Relaxed structures: Zr4Se4TeS3

In a sheet of Zr4Se4TeS3, every Zr atom was replaced by Ti, Sn or Hf. Each began in the structure of Zr4Se4TeS3, and the atoms and the in-plane lattice relaxed within its symmetry.

A sheet of Ti4Se4TeS3, relaxed in PBEsol (VASP):
12
Lattice="6.8946 0 0 -3.4473 5.9709 0 0 0 16.3578" pbc="T T F"
Se 1.724 0.995 6.439
Se 5.171 0.978 6.483
Se 0.015 3.989 6.483
Se 3.432 3.989 6.483
Ti 0.043 0.025 8.038
Ti 3.404 0.025 8.038
Ti 1.724 2.935 8.038
Ti -1.724 2.985 8.075
S -0.011 1.997 9.404
S 3.458 1.997 9.404
S -1.724 4.963 9.404
Te 1.724 4.976 9.883

A sheet of Sn4Se4TeS3, relaxed in PBEsol (VASP):
12
Lattice="7.5518 0 0 -3.7759 6.5401 0 0 0 16.4702" pbc="T T F"
Se 1.888 1.09 6.479
Se 5.664 1.081 6.493
Se 0.008 4.365 6.493
Se 3.768 4.365 6.493
Sn 0.021 0.012 8.087
Sn 3.755 0.012 8.087
Sn 1.888 3.246 8.087
Sn -1.888 3.27 8.075
S 0.002 2.179 9.514
S 3.774 2.179 9.514
S -1.888 5.453 9.514
Te 1.888 5.45 9.946

A sheet of Hf4Se4TeS3, relaxed in PBEsol (VASP):
12
Lattice="7.3685 0 0 -3.6842 6.3813 0 0 0 16.4967" pbc="T T F"
Se 5.526 1.039 6.52
Se 1.842 1.064 6.504
Se 0.022 4.267 6.52
Se 3.663 4.267 6.52
Hf 0.03 0.017 8.103
Hf 3.654 0.017 8.103
Hf -1.842 3.191 8.113
Hf 1.842 3.156 8.103
S -0.013 2.135 9.48
S 3.697 2.135 9.48
S -1.842 5.303 9.48
Te 1.842 5.318 9.995

A sheet of Sn4Se4TeS3, held on the lattice of Zr4Se4TeS3, relaxed in PBEsol (VASP):
12
Lattice="7.4371 0 0 -3.7185 6.4407 0 0 0 16.2411" pbc="T T F"
Se 1.859 1.073 6.453
Se 5.578 1.066 6.465
Se 0.006 4.298 6.465
Se 3.712 4.298 6.465
Sn 0.017 0.01 8.078
Sn 3.701 0.01 8.078
Sn -1.859 3.22 8.072
Sn 1.859 3.2 8.078
S 0.003 2.145 9.525
S 3.715 2.145 9.525
S -1.859 5.371 9.525
Te 1.859 5.367 9.962
